Relaxed structures: Li5PS4Cl2

A uniaxial stress strained Li5PS4Cl2 along [010]. Positive strain is tensile. The atoms and the rest of the lattice relaxed, so that the only stress is the imposed one.

Li5PS4Cl2 (Amm2), relaxed in LDA (GPAW):
{"group": "Amm2", "cell": {"a": 7.042, "b": 10.149, "c": 5.818}, "sites": [["Cl", "4e", 0.5, 0.1791, 0.8494], ["Li", "2b", 0.5, 0, 0.6182], ["Li", "8f", 0.2473, 0.1945, 0.1085], ["P", "2a", 0, 0, 0.5675], ["S", "4c", 0.2359, 0, 0.3613], ["S", "4d", 0, 0.163, 0.7763]]}

Li5PS4Cl2 (Amm2), relaxed in rev-vdW-DF2 (CP2K):
{"group": "Amm2", "cell": {"a": 7.179, "b": 10.346, "c": 5.978}, "sites": [["Cl", "4e", 0.5, 0.178, 0.1459], ["Li", "2b", 0.5, 0, 0.3779], ["Li", "8f", 0.2458, 0.192, 0.8926], ["P", "2a", 0, 0, 0.4344], ["S", "4c", 0.2353, 0, 0.6362], ["S", "4d", 0, 0.1625, 0.2296]]}

Li5PS4Cl2 (Amm2), -1.5% uniaxial strain along [010], relaxed in r2SCAN (VASP):
{"group": "Amm2", "cell": {"a": 7.187, "b": 10.209, "c": 5.98}, "sites": [["Cl", "4e", 0.5, 0.1774, 0.144], ["Li", "2b", 0.5, 0, 0.3811], ["Li", "8f", 0.2458, 0.1929, 0.8932], ["P", "2a", 0, 0, 0.4341], ["S", "4c", 0.2319, 0, 0.6336], ["S", "4d", 0, 0.1618, 0.2316]]}

Li5PS4Cl2 (Amm2), -1.5% uniaxial strain along [010], relaxed in PBE (Quantum ESPRESSO):
{"group": "Amm2", "cell": {"a": 7.234, "b": 10.315, "c": 6.042}, "sites": [["Cl", "4e", 0.5, 0.1773, 0.1422], ["Li", "2b", 0.5, 0, 0.3788], ["Li", "8f", 0.2462, 0.1931, 0.8919], ["P", "2a", 0, 0, 0.4363], ["S", "4c", 0.2331, 0, 0.6349], ["S", "4d", 0, 0.1622, 0.2346]]}

Li5PS4Cl2 (Amm2), -1.5% uniaxial strain along [010], relaxed in LDA (GPAW):
{"group": "Amm2", "cell": {"a": 7.067, "b": 9.995, "c": 5.852}, "sites": [["Cl", "4e", 0.5, 0.1796, 0.1499], ["Li", "2b", 0.5, 0, 0.3839], ["Li", "8f", 0.2473, 0.1947, 0.8932], ["P", "2a", 0, 0, 0.4314], ["S", "4c", 0.2352, 0, 0.6363], ["S", "4d", 0, 0.1648, 0.2228]]}

Li5PS4Cl2 (Amm2), -1.5% uniaxial strain along [010], relaxed in rev-vdW-DF2 (CP2K):
{"group": "Amm2", "cell": {"a": 7.199, "b": 10.189, "c": 6.013}, "sites": [["Cl", "4e", 0.5, 0.1787, 0.1454], ["Li", "2b", 0.5, 0, 0.3796], ["Li", "8f", 0.246, 0.1923, 0.8941], ["P", "2a", 0, 0, 0.4335], ["S", "4c", 0.2348, 0, 0.634], ["S", "4d", 0, 0.1641, 0.229]]}

Li5PS4Cl2 (Amm2), -0.75% uniaxial strain along [010], relaxed in r2SCAN (VASP):
{"group": "Amm2", "cell": {"a": 7.175, "b": 10.287, "c": 5.961}, "sites": [["Cl", "4e", 0.5, 0.1773, 0.1448], ["Li", "2b", 0.5, 0, 0.3797], ["Li", "8f", 0.246, 0.193, 0.8922], ["P", "2a", 0, 0, 0.4346], ["S", "4c", 0.2322, 0, 0.6348], ["S", "4d", 0, 0.1609, 0.2318]]}

Li5PS4Cl2 (Amm2), -0.75% uniaxial strain along [010], relaxed in PBE (Quantum ESPRESSO):
{"group": "Amm2", "cell": {"a": 7.223, "b": 10.394, "c": 6.025}, "sites": [["Cl", "4e", 0.5, 0.177, 0.1422], ["Li", "2b", 0.5, 0, 0.3778], ["Li", "8f", 0.246, 0.1928, 0.8914], ["P", "2a", 0, 0, 0.4367], ["S", "4c", 0.2334, 0, 0.6358], ["S", "4d", 0, 0.1613, 0.2349]]}

Li5PS4Cl2 (Amm2), -0.75% uniaxial strain along [010], relaxed in LDA (GPAW):
{"group": "Amm2", "cell": {"a": 7.054, "b": 10.071, "c": 5.838}, "sites": [["Cl", "4e", 0.5, 0.1793, 0.1499], ["Li", "2b", 0.5, 0, 0.3826], ["Li", "8f", 0.247, 0.1942, 0.8926], ["P", "2a", 0, 0, 0.432], ["S", "4c", 0.2356, 0, 0.6373], ["S", "4d", 0, 0.1639, 0.2234]]}

Li5PS4Cl2 (Amm2), -0.75% uniaxial strain along [010], relaxed in rev-vdW-DF2 (CP2K):
{"group": "Amm2", "cell": {"a": 7.189, "b": 10.267, "c": 5.995}, "sites": [["Cl", "4e", 0.5, 0.1784, 0.1457], ["Li", "2b", 0.5, 0, 0.3789], ["Li", "8f", 0.2461, 0.1924, 0.8932], ["P", "2a", 0, 0, 0.434], ["S", "4c", 0.235, 0, 0.6352], ["S", "4d", 0, 0.1633, 0.2294]]}

Li5PS4Cl2 (Amm2), +0.75% uniaxial strain along [010], relaxed in r2SCAN (VASP):
{"group": "Amm2", "cell": {"a": 7.156, "b": 10.442, "c": 5.928}, "sites": [["Cl", "4e", 0.5, 0.1767, 0.8549], ["Li", "2b", 0.5, 0, 0.6222], ["Li", "8f", 0.2458, 0.1926, 0.1088], ["P", "2a", 0, 0, 0.5648], ["S", "4c", 0.2328, 0, 0.3635], ["S", "4d", 0, 0.1593, 0.7675]]}

Li5PS4Cl2 (Amm2), +0.75% uniaxial strain along [010], relaxed in PBE (Quantum ESPRESSO):
{"group": "Amm2", "cell": {"a": 7.204, "b": 10.551, "c": 5.991}, "sites": [["Cl", "4e", 0.5, 0.1764, 0.8577], ["Li", "2b", 0.5, 0, 0.6241], ["Li", "8f", 0.2455, 0.1921, 0.1095], ["P", "2a", 0, 0, 0.5626], ["S", "4c", 0.2339, 0, 0.3623], ["S", "4d", 0, 0.1598, 0.7645]]}

Li5PS4Cl2 (Amm2), +0.75% uniaxial strain along [010], relaxed in LDA (GPAW):
{"group": "Amm2", "cell": {"a": 7.029, "b": 10.224, "c": 5.806}, "sites": [["Cl", "4e", 0.5, 0.179, 0.8495], ["Li", "2b", 0.5, 0, 0.6203], ["Li", "8f", 0.2472, 0.194, 0.1092], ["P", "2a", 0, 0, 0.5666], ["S", "4c", 0.2365, 0, 0.3602], ["S", "4d", 0, 0.1623, 0.7753]]}

Li5PS4Cl2 (Amm2), +0.75% uniaxial strain along [010], relaxed in rev-vdW-DF2 (CP2K):
{"group": "Amm2", "cell": {"a": 7.168, "b": 10.422, "c": 5.961}, "sites": [["Cl", "4e", 0.5, 0.1777, 0.854], ["Li", "2b", 0.5, 0, 0.6229], ["Li", "8f", 0.2456, 0.1919, 0.1082], ["P", "2a", 0, 0, 0.565], ["S", "4c", 0.2356, 0, 0.3626], ["S", "4d", 0, 0.1617, 0.77]]}

Li5PS4Cl2 (Amm2), +1.5% uniaxial strain along [010], relaxed in r2SCAN (VASP):
{"group": "Amm2", "cell": {"a": 7.149, "b": 10.52, "c": 5.908}, "sites": [["Cl", "4e", 0.5, 0.1763, 0.8542], ["Li", "2b", 0.5, 0, 0.6216], ["Li", "8f", 0.2461, 0.1928, 0.1094], ["P", "2a", 0, 0, 0.5651], ["S", "4c", 0.2328, 0, 0.3627], ["S", "4d", 0, 0.1586, 0.7679]]}

Li5PS4Cl2 (Amm2), +1.5% uniaxial strain along [010], relaxed in PBE (Quantum ESPRESSO):
{"group": "Amm2", "cell": {"a": 7.196, "b": 10.629, "c": 5.973}, "sites": [["Cl", "4e", 0.5, 0.1761, 0.8576], ["Li", "2b", 0.5, 0, 0.6251], ["Li", "8f", 0.2452, 0.1918, 0.1099], ["P", "2a", 0, 0, 0.5624], ["S", "4c", 0.2341, 0, 0.3615], ["S", "4d", 0, 0.159, 0.7642]]}

Li5PS4Cl2 (Amm2), +1.5% uniaxial strain along [010], relaxed in LDA (GPAW):
{"group": "Amm2", "cell": {"a": 7.017, "b": 10.3, "c": 5.784}, "sites": [["Cl", "4e", 0.5, 0.1785, 0.8493], ["Li", "2b", 0.5, 0, 0.6207], ["Li", "8f", 0.2469, 0.1939, 0.11], ["P", "2a", 0, 0, 0.5662], ["S", "4c", 0.2368, 0, 0.3589], ["S", "4d", 0, 0.1614, 0.7752]]}

Li5PS4Cl2 (Amm2), +1.5% uniaxial strain along [010], relaxed in rev-vdW-DF2 (CP2K):
{"group": "Amm2", "cell": {"a": 7.162, "b": 10.5, "c": 5.944}, "sites": [["Cl", "4e", 0.5, 0.1775, 0.8535], ["Li", "2b", 0.5, 0, 0.6235], ["Li", "8f", 0.2458, 0.1916, 0.1089], ["P", "2a", 0, 0, 0.5648], ["S", "4c", 0.2358, 0, 0.3618], ["S", "4d", 0, 0.1609, 0.7696]]}

Li5PS4Cl2 (Amm2), +1.5% uniaxial strain along [010], other dimensions held, relaxed in r2SCAN (VASP) (doubtful):
{"group": "Amm2", "cell": {"a": 7.168, "b": 10.52, "c": 5.94}, "sites": [["Cl", "4e", 0.5, 0.1764, 0.855], ["Li", "2b", 0.5, 0, 0.6222], ["Li", "8f", 0.2458, 0.1929, 0.1091], ["P", "2a", 0, 0, 0.5647], ["S", "4c", 0.2324, 0, 0.3636], ["S", "4d", 0, 0.1586, 0.7667]]}

Li5PS4Cl2 (Amm2), +1.5% uniaxial strain along [010], other dimensions held, relaxed in PBE (Quantum ESPRESSO):
{"group": "Amm2", "cell": {"a": 7.213, "b": 10.629, "c": 6.008}, "sites": [["Cl", "4e", 0.5, 0.1762, 0.8583], ["Li", "2b", 0.5, 0, 0.6254], ["Li", "8f", 0.2454, 0.1918, 0.11], ["P", "2a", 0, 0, 0.5619], ["S", "4c", 0.2338, 0, 0.3622], ["S", "4d", 0, 0.159, 0.7627]]}

Li5PS4Cl2 (Amm2), +1.5% uniaxial strain along [010], other dimensions held, relaxed in LDA (GPAW):
{"group": "Amm2", "cell": {"a": 7.043, "b": 10.3, "c": 5.822}, "sites": [["Cl", "4e", 0.5, 0.1788, 0.8498], ["Li", "2b", 0.5, 0, 0.6209], ["Li", "8f", 0.2468, 0.1938, 0.1095], ["P", "2a", 0, 0, 0.5663], ["S", "4c", 0.2362, 0, 0.3605], ["S", "4d", 0, 0.1615, 0.774]]}

Li5PS4Cl2 (Amm2), +1.5% uniaxial strain along [010], other dimensions held, relaxed in rev-vdW-DF2 (CP2K):
{"group": "Amm2", "cell": {"a": 7.179, "b": 10.5, "c": 5.977}, "sites": [["Cl", "4e", 0.5, 0.1776, 0.8541], ["Li", "2b", 0.5, 0, 0.6239], ["Li", "8f", 0.2458, 0.1915, 0.1087], ["P", "2a", 0, 0, 0.5646], ["S", "4c", 0.2354, 0, 0.3627], ["S", "4d", 0, 0.161, 0.7684]]}
